Relaxed structures: Co2Pt

The outermost plane of Co on both faces of a (110) film of Co2Pt was replaced by Fe, Ni or Rh. The film has 12 atoms in its cell. They relaxed, at the in-plane lattice that an earlier step gave it.

A (110) film of Co2Pt, about 7 Å thick ({100} on the underlying cubic axes), spin-polarized, relaxed in PBEsol (our DFT code):
12
Lattice="5.5774 0.0001 0 -1.2407 3.5071 0 0 0 18.5802" pbc="T T F"
Pt -0.62 1.754 6.462
Co 1.787 0.632 6.642
Co 2.55 2.875 6.642
Pt 0 0 8.33
Co 3.223 1.14 8.372
Co 1.113 2.367 8.372
Co 1.734 0.613 10.208
Co 2.603 2.894 10.208
Pt -0.62 1.754 10.25
Co 3.17 1.121 11.938
Co 1.167 2.386 11.938
Pt 0 0 12.119

A (110) film of Co2Pt, about 7 Å thick ({100} on the underlying cubic axes), spin-polarized, relaxed in BEEF-vdW (VASP):
12
Lattice="5.5774 0.0001 0 -1.2407 3.5071 0 0 0 18.5802" pbc="T T F"
Pt -0.62 1.754 6.321
Co 1.791 0.633 6.529
Co 2.546 2.874 6.529
Pt 0 0 8.29
Co 3.216 1.138 8.347
Co 1.12 2.369 8.347
Co 1.741 0.616 10.233
Co 2.596 2.891 10.233
Pt -0.62 1.754 10.29
Co 3.166 1.12 12.051
Co 1.17 2.387 12.051
Pt 0 0 12.259

A (110) film of Co2Pt, about 7 Å thick ({100} on the underlying cubic axes), spin-polarized, relaxed in r2SCAN (our DFT code):
12
Lattice="5.5774 0.0001 0 -1.2407 3.5071 0 0 0 18.5802" pbc="T T F"
Pt -0.62 1.754 6.404
Co 1.715 0.607 6.555
Co 2.622 2.9 6.555
Pt 0 0 8.325
Co 3.224 1.14 8.323
Co 1.113 2.367 8.323
Co 1.733 0.613 10.257
Pt -0.62 1.754 10.255
Co 2.603 2.894 10.257
Co 3.242 1.147 12.025
Co 1.095 2.36 12.025
Pt 0 0 12.177

A (110) film of Co2Pt, about 7 Å thick ({100} on the underlying cubic axes), spin-polarized, relaxed in AM05 (SIESTA):
12
Lattice="5.5774 0.0001 0 -1.2407 3.5071 0 0 0 18.5802" pbc="T T F"
Pt -0.62 1.754 6.469
Co 1.793 0.634 6.66
Co 2.544 2.873 6.66
Pt 0 0 8.333
Co 3.226 1.141 8.381
Co 1.11 2.366 8.381
Co 1.731 0.612 10.199
Pt -0.62 1.754 10.247
Co 2.606 2.895 10.199
Co 3.164 1.119 11.92
Co 1.172 2.388 11.92
Pt 0 0 12.111

A (110) film of Co2Pt, about 7 Å thick ({100} on the underlying cubic axes), with Fe for the outermost Co, spin-polarized, relaxed in PBEsol (our DFT code):
12
Lattice="5.5774 0.0001 0 -1.2407 3.5071 0 0 0 18.6582" pbc="T T F"
Pt -0.62 1.754 6.488
Fe 1.726 0.61 6.614
Fe 2.611 2.897 6.614
Pt 0 0 8.381
Co 3.212 1.136 8.409
Co 1.125 2.371 8.409
Co 1.745 0.617 10.249
Co 2.592 2.89 10.249
Pt -0.62 1.754 10.277
Fe 3.231 1.143 12.044
Fe 1.105 2.364 12.044
Pt 0 0 12.171

A (110) film of Co2Pt, about 7 Å thick ({100} on the underlying cubic axes), with Fe for the outermost Co, spin-polarized, relaxed in BEEF-vdW (VASP):
12
Lattice="5.5774 0.0001 0 -1.2407 3.5071 0 0 0 18.6582" pbc="T T F"
Pt -0.62 1.754 6.347
Fe 1.727 0.611 6.482
Fe 2.61 2.896 6.482
Pt 0 0 8.34
Co 3.206 1.134 8.387
Co 1.13 2.373 8.387
Co 1.751 0.619 10.272
Pt -0.62 1.754 10.319
Co 2.586 2.888 10.272
Fe 3.23 1.143 12.176
Fe 1.107 2.364 12.176
Pt 0 0 12.311

A (110) film of Co2Pt, about 7 Å thick ({100} on the underlying cubic axes), with Fe for the outermost Co, spin-polarized, relaxed in r2SCAN (our DFT code):
12
Lattice="5.5774 0.0001 0 -1.2407 3.5071 0 0 0 18.6582" pbc="T T F"
Pt -0.62 1.754 6.43
Fe 1.708 0.604 6.508
Fe 2.629 2.903 6.508
Pt 0 0 8.363
Co 3.221 1.139 8.413
Co 1.116 2.368 8.413
Co 1.736 0.614 10.245
Co 2.601 2.893 10.245
Pt -0.62 1.754 10.295
Fe 3.249 1.149 12.15
Fe 1.088 2.358 12.15
Pt 0 0 12.228

A (110) film of Co2Pt, about 7 Å thick ({100} on the underlying cubic axes), with Fe for the outermost Co, spin-polarized, relaxed in AM05 (SIESTA):
12
Lattice="5.5774 0.0001 0 -1.2407 3.5071 0 0 0 18.6582" pbc="T T F"
Pt -0.62 1.754 6.492
Fe 1.732 0.613 6.642
Fe 2.605 2.894 6.642
Pt 0 0 8.385
Co 3.215 1.137 8.415
Co 1.121 2.37 8.415
Co 1.742 0.616 10.243
Co 2.595 2.891 10.243
Pt -0.62 1.754 10.273
Fe 3.225 1.141 12.017
Fe 1.112 2.366 12.017
Pt 0 0 12.167

A (110) film of Co2Pt, about 7 Å thick ({100} on the underlying cubic axes), with Ni for the outermost Co, spin-polarized, relaxed in PBEsol (our DFT code):
12
Lattice="5.5774 0.0001 0 -1.2407 3.5071 0 0 0 18.6582" pbc="T T F"
Pt -0.62 1.754 6.528
Ni 1.733 0.613 6.673
Ni 2.604 2.894 6.673
Pt 0 0 8.393
Co 3.208 1.135 8.414
Co 1.128 2.372 8.414
Co 1.749 0.619 10.244
Co 2.588 2.889 10.244
Pt -0.62 1.754 10.265
Ni 3.225 1.141 11.985
Ni 1.112 2.366 11.985
Pt 0 0 12.13

A (110) film of Co2Pt, about 7 Å thick ({100} on the underlying cubic axes), with Ni for the outermost Co, spin-polarized, relaxed in BEEF-vdW (VASP):
12
Lattice="5.5774 0.0001 0 -1.2407 3.5071 0 0 0 18.6582" pbc="T T F"
Pt -0.62 1.754 6.395
Ni 1.743 0.616 6.553
Ni 2.594 2.891 6.553
Pt 0 0 8.353
Co 3.203 1.133 8.388
Co 1.134 2.374 8.388
Co 1.755 0.621 10.27
Pt -0.62 1.754 10.305
Co 2.582 2.886 10.27
Ni 3.214 1.137 12.105
Ni 1.122 2.37 12.105
Pt 0 0 12.263

A (110) film of Co2Pt, about 7 Å thick ({100} on the underlying cubic axes), with Ni for the outermost Co, spin-polarized, relaxed in r2SCAN (our DFT code):
12
Lattice="5.5774 0.0001 0 -1.2407 3.5071 0 0 0 18.6582" pbc="T T F"
Pt -0.62 1.754 6.481
Ni 1.732 0.613 6.62
Ni 2.605 2.894 6.62
Pt 0 0 8.376
Co 3.189 1.128 8.382
Co 1.148 2.379 8.382
Co 1.768 0.625 10.276
Pt -0.62 1.754 10.282
Co 2.569 2.882 10.276
Ni 3.225 1.141 12.038
Ni 1.112 2.366 12.038
Pt 0 0 12.177

A (110) film of Co2Pt, about 7 Å thick ({100} on the underlying cubic axes), with Ni for the outermost Co, spin-polarized, relaxed in AM05 (SIESTA):
12
Lattice="5.5774 0.0001 0 -1.2407 3.5071 0 0 0 18.6582" pbc="T T F"
Pt -0.62 1.754 6.534
Ni 1.74 0.616 6.69
Ni 2.597 2.892 6.69
Pt 0 0 8.394
Co 3.216 1.138 8.424
Co 1.121 2.37 8.424
Co 1.741 0.616 10.235
Co 2.595 2.891 10.235
Pt -0.62 1.754 10.264
Ni 3.217 1.138 11.968
Ni 1.12 2.369 11.968
Pt 0 0 12.124

A (110) film of Co2Pt, about 7 Å thick ({100} on the underlying cubic axes), with Rh for the outermost Co, spin-polarized, relaxed in PBEsol (our DFT code):
12
Lattice="5.5774 0.0001 0 -1.2407 3.5071 0 0 0 18.6582" pbc="T T F"
Rh 1.718 0.608 6.491
Pt -0.62 1.754 6.482
Rh 2.618 2.899 6.491
Pt 0 0 8.395
Co 3.204 1.133 8.418
Co 1.133 2.374 8.418
Co 1.753 0.62 10.24
Co 2.584 2.887 10.24
Pt -0.62 1.754 10.264
Pt 0 0 12.176
Rh 3.239 1.146 12.168
Rh 1.098 2.361 12.168

A (110) film of Co2Pt, about 7 Å thick ({100} on the underlying cubic axes), with Rh for the outermost Co, spin-polarized, relaxed in BEEF-vdW (VASP):
12
Lattice="5.5774 0.0001 0 -1.2407 3.5071 0 0 0 18.6582" pbc="T T F"
Rh 1.721 0.609 6.352
Pt -0.62 1.754 6.36
Rh 2.616 2.898 6.352
Pt 0 0 8.358
Co 3.196 1.131 8.386
Co 1.141 2.377 8.386
Co 1.761 0.623 10.272
Pt -0.62 1.754 10.3
Co 2.576 2.884 10.272
Pt 0 0 12.298
Rh 3.236 1.145 12.307
Rh 1.101 2.362 12.307

A (110) film of Co2Pt, about 7 Å thick ({100} on the underlying cubic axes), with Rh for the outermost Co, spin-polarized, relaxed in r2SCAN (our DFT code) (doubtful):
12
Lattice="5.5774 0.0001 0 -1.2407 3.5071 0 0 0 18.6582" pbc="T T F"
Rh 1.723 0.61 6.417
Rh 2.614 2.898 6.417
Pt -0.62 1.754 6.452
Pt 0 0 8.377
Co 3.189 1.128 8.396
Co 1.148 2.379 8.396
Co 1.768 0.626 10.263
Pt -0.62 1.754 10.281
Co 2.568 2.882 10.263
Pt 0 0 12.207
Rh 3.234 1.144 12.242
Rh 1.103 2.363 12.242

A (110) film of Co2Pt, about 7 Å thick ({100} on the underlying cubic axes), with Rh for the outermost Co, spin-polarized, relaxed in AM05 (SIESTA):
12
Lattice="5.5774 0.0001 0 -1.2407 3.5071 0 0 0 18.6582" pbc="T T F"
Rh 1.712 0.605 6.503
Pt -0.62 1.754 6.49
Rh 2.625 2.902 6.503
Pt 0 0 8.403
Co 3.206 1.134 8.423
Co 1.13 2.373 8.423
Co 1.751 0.619 10.236
Co 2.586 2.888 10.236
Pt -0.62 1.754 10.255
Pt 0 0 12.168
Rh 3.245 1.148 12.155
Rh 1.091 2.359 12.155
